Magnetic moments of TbNi4As12 (Im-3)

The starting structure is that of EuRu4P12 (Im-3), with Eu replaced by Tb, Ru replaced by Ni, and P replaced by As.

VASP relaxed the atoms and the lattice in PBE, with PBE PAW potentials (Ni_pv, As, Tb_3), a 520 eV cutoff, Gaussian smearing of 0.1 eV and 5×5×5 k-points along the computed cell's own vectors. The spins are collinear and spin–orbit coupling is left out, so no moment has an orbital part. An atom's moment is the part within a sphere round it, so the atoms' moments needn't add up to the cell's.

Computing times, on virtual CPUs of a shared server
Method | k-points | Work | Runs | Total CPU time
PBE (VASP) | 5×5×5 | 1 cell of 17 atoms, relaxed | 4 | 89 min
A total includes any relaxation, mostly from another method's geometry, and further runs for band edges, spin states, other properties or references, whose cells and meshes can differ.

The 4f electrons of Tb are frozen in the core, as in Tb³⁺, so no computed moment includes theirs. By Hund's rules the free ion has 9 μB, from spin and orbit together, and a crystal's field can lower that. The PBE formation energy is against the pure elements, each relaxed by the same method, and has no fitted corrections. In a test on known compounds, such values lay typically 0.05 eV per atom from measured enthalpies, and over 0.18 in one case of ten. It doesn't show whether the crystal is stable against other compounds.

Property | Method and value
Net spin moment of the 17-atom cell, without the 4f electrons of Tb | PBE gives 0.00 μB
Formation energy | PBE gives −0.269 eV/atom
Volume | PBE gives 18.01 Å³ per atom

In PBE the state given has no atom with a moment of 0.1 μB or more, and no gap or one of under 0.1 eV. Its spins started with sizes of 1.5 μB on Ni. The crystal was first relaxed from a start with parallel spins, and two other patterns of signs were then tried at that geometry. Both ended with much the same moments as the first. An order that wasn't tried may lie lower. The relaxation kept the symmetry of the atoms and their starting spins. Any distortions of under 0.02 Å were then averaged out.

The crystal is cubic, Im-3 (No. 204), with a = 8.491 Å. These and the sites are of the conventional cell, and the computed one has 17 atoms.

Element | Site | Position | Spin moment in PBE, without the 4f electrons of Tb (μB)
Ni | 8c | 1/4, 1/4, 1/4 | 0.00
As | 24g | 0, 0.1515, 0.3415 | 0.00
Tb | 2a | 0, 0, 0 | 0.00